Monoclinic ZnWSe4 from first principles

This crystal was built from ZnWO4 (C2/c) by replacing O by Se.

We optimised the atoms and lattice with plane-wave r2SCAN+rVV10 in VASP, keeping the symmetry. For comparison we relaxed it with rev-vdW-DF2 (VASP).

Computing times, on virtual CPUs of a shared Intel Xeon server
Method | k-points | One run
r2SCAN+rVV10 (VASP) | 6×6×7 | 11 min on 16 CPUs
rev-vdW-DF2 (VASP) | 6×6×7 | 3.6 min on 12 CPUs
HSE06 (VASP) | 3×3×4 | 40 min on 16 CPUs
One run is the wall time to compute the 12-atom cell from scratch, at fixed geometry with those k-points, plus any analysis of its bands, orbitals and charges, which differs between methods.

The density of states is a broadened average over interpolated bands, and can be 20% or more from the value at the Fermi level itself.

The crystal is monoclinic, C2/c (No. 15), with a = 7.737 Å, b = 17.262 Å, c = 5.841 Å, β = 129.6°. Its sites are Se 8f (0.289, 0.2122, 0.269), 8f (0.189, 0.0748, 0.678); Zn 4e (0, 0.3576, 1/4); W 4e (0, 0.1646, 3/4).

Formation energy (eV/atom): r2SCAN+rVV10 gives −0.265, rev-vdW-DF2 gives −0.187
Volume per atom (Å³): r2SCAN+rVV10 gives 25.03, rev-vdW-DF2 gives 25.26
Density of states within 0.4 eV of E_F (states/eV per atom): r2SCAN+rVV10 gives 0.23, rev-vdW-DF2 gives 0.27

It has no band gap in r2SCAN+rVV10, and the states at the Fermi level are mainly W d and Se p.